Relaxed structures: GeBiSb3Te7

One point defect at a time was put into GeBiSb3Te7: Sb vacancy (site 1 of 3); Te vacancy (site 5 of 7); Te vacancy (site 6 of 7). The perfect cell has 36 atoms. Its lattice was held, and the atoms relaxed.

A neutral Sb vacancy (site 1 of 3) in GeBiSb3Te7 (P3m1), 36-atom cell, relaxed in rev-vdW-DF2 (VASP):
{"group": "P31m", "cell": {"a": 7.486, "c": 23.721}, "sites": [["Bi", "3c", 0, 0.3332, 0.0834], ["Ge", "3c", 0, 0.6537, 0.5078], ["Sb", "1a", 0, 0, 0.9072], ["Sb", "2b", "1/3", "2/3", 0.6639], ["Sb", "2b", "1/3", "2/3", 0.9095], ["Sb", "3c", 0, 0.3299, 0.3475], ["Te", "1a", 0, 0, 0.1599], ["Te", "1a", 0, 0, 0.4278], ["Te", "2b", "1/3", "2/3", 0.1602], ["Te", "2b", "1/3", "2/3", 0.429], ["Te", "3c", 0, 0.3274, 0.5717], ["Te", "3c", 0, 0.3322, 0.8358], ["Te", "3c", 0, 0.6648, 0.9937], ["Te", "3c", 0, 0.6688, 0.2732], ["Te", "3c", 0, 0.6689, 0.7282]]}

A neutral Te vacancy (site 5 of 7) in GeBiSb3Te7 (P3m1), 36-atom cell, relaxed in rev-vdW-DF2 (VASP):
35
Lattice="0 7.4858 0 6.4829 -3.7429 0 0 0 -23.7211" pbc="T T T"
Te 6.469 -3.684 -23.629
Te 4.309 0.065 -23.639
Te 2.147 3.808 -23.639
Sb 2.144 -1.195 -21.67
Sb 6.469 -1.197 -21.652
Sb 4.313 2.548 -21.67
Te 4.308 -2.443 -19.946
Te 2.148 1.3 -19.946
Te 6.469 1.306 -19.942
Te 4.29 0.017 -17.256
Te 6.469 3.731 -17.257
Te 2.166 3.759 -17.256
Sb 6.469 -1.249 -15.714
Sb 4.313 2.481 -15.445
Sb 2.143 6.224 -15.445
Te 2.145 1.248 -13.506
Te 6.469 1.249 -13.491
Te 4.311 4.991 -13.506
Ge 4.066 0.08 -11.831
Ge 6.469 3.485 -11.813
Ge 2.39 3.823 -11.831
Te 4.324 2.47 -10.16
Te 2.132 6.213 -10.16
Sb 6.469 0.468 -8.423
Sb 4.545 -2.418 -8.116
Sb 1.911 1.324 -8.116
Te 4.31 0.028 -6.518
Te 2.146 3.771 -6.518
Te 6.469 3.71 -6.441
Te 2.155 -1.182 -3.82
Te 6.469 -1.195 -3.805
Te 4.301 2.561 -3.82
Bi 4.314 -2.432 -2.011
Bi 2.142 1.311 -2.011
Bi 6.469 1.291 -2.021
